Relaxed structures: NbN

In NbN, every Nb atom was replaced by V, Zr or Ta. Each began in the structure of NbN, and the atoms and the lattice relaxed within its symmetry.

NbN (F-43m), relaxed in LDA (Quantum ESPRESSO):
{"group": "F-43m", "cell": {"a": 4.697}, "sites": [["N", "4d", 0.25, 0.25, 0.75], ["Nb", "4a", 0, 0, 0]]}

NbN (F-43m), relaxed in PW91 (VASP):
{"group": "F-43m", "cell": {"a": 4.764}, "sites": [["N", "4d", 0.25, 0.25, 0.75], ["Nb", "4a", 0, 0, 0]]}

VN (F-43m), relaxed in LDA (Quantum ESPRESSO):
{"group": "F-43m", "cell": {"a": 4.35}, "sites": [["N", "4d", 0.25, 0.25, 0.75], ["V", "4a", 0, 0, 0]]}

VN (F-43m), relaxed in PW91 (VASP):
{"group": "F-43m", "cell": {"a": 4.432}, "sites": [["N", "4d", 0.25, 0.25, 0.75], ["V", "4a", 0, 0, 0]]}

VN (F-43m), relaxed in PBE (CP2K):
{"group": "F-43m", "cell": {"a": 4.43}, "sites": [["N", "4d", 0.25, 0.25, 0.75], ["V", "4a", 0, 0, 0]]}

ZrN (F-43m), relaxed in LDA (Quantum ESPRESSO):
{"group": "F-43m", "cell": {"a": 4.895}, "sites": [["N", "4d", 0.25, 0.25, 0.75], ["Zr", "4a", 0, 0, 0]]}

ZrN (F-43m), relaxed in PW91 (VASP):
{"group": "F-43m", "cell": {"a": 4.971}, "sites": [["N", "4d", 0.25, 0.25, 0.75], ["Zr", "4a", 0, 0, 0]]}

ZrN (F-43m), relaxed in r2SCAN (VASP):
{"group": "F-43m", "cell": {"a": 4.961}, "sites": [["N", "4d", 0.25, 0.25, 0.75], ["Zr", "4a", 0, 0, 0]]}

ZrN (F-43m), relaxed in PBE (CP2K):
{"group": "F-43m", "cell": {"a": 4.967}, "sites": [["N", "4d", 0.25, 0.25, 0.75], ["Zr", "4a", 0, 0, 0]]}

TaN (F-43m), unstable to distortion according to a learned potential, relaxed in PW91 (VASP):
{"group": "F-43m", "cell": {"a": 4.765}, "sites": [["N", "4d", 0.25, 0.25, 0.75], ["Ta", "4a", 0, 0, 0]]}

TaN (F-43m), unstable to distortion according to a learned potential, relaxed in PBE (CP2K):
{"group": "F-43m", "cell": {"a": 4.738}, "sites": [["N", "4d", 0.25, 0.25, 0.75], ["Ta", "4a", 0, 0, 0]]}

ZrN (F-43m), held on the lattice of NbN, relaxed in LDA (Quantum ESPRESSO):
{"group": "F-43m", "cell": {"a": 4.697}, "sites": [["N", "4d", 0.25, 0.25, 0.75], ["Zr", "4a", 0, 0, 0]]}

ZrN (F-43m), held on the lattice of NbN, relaxed in PW91 (VASP):
{"group": "F-43m", "cell": {"a": 4.764}, "sites": [["N", "4d", 0.25, 0.25, 0.75], ["Zr", "4a", 0, 0, 0]]}

ZrN (F-43m), held on the lattice of NbN, relaxed in r2SCAN (VASP):
{"group": "F-43m", "cell": {"a": 4.749}, "sites": [["N", "4d", 0.25, 0.25, 0.75], ["Zr", "4a", 0, 0, 0]]}

ZrN (F-43m), held on the lattice of NbN, relaxed in PBE (CP2K):
{"group": "F-43m", "cell": {"a": 4.767}, "sites": [["N", "4d", 0.25, 0.25, 0.75], ["Zr", "4a", 0, 0, 0]]}
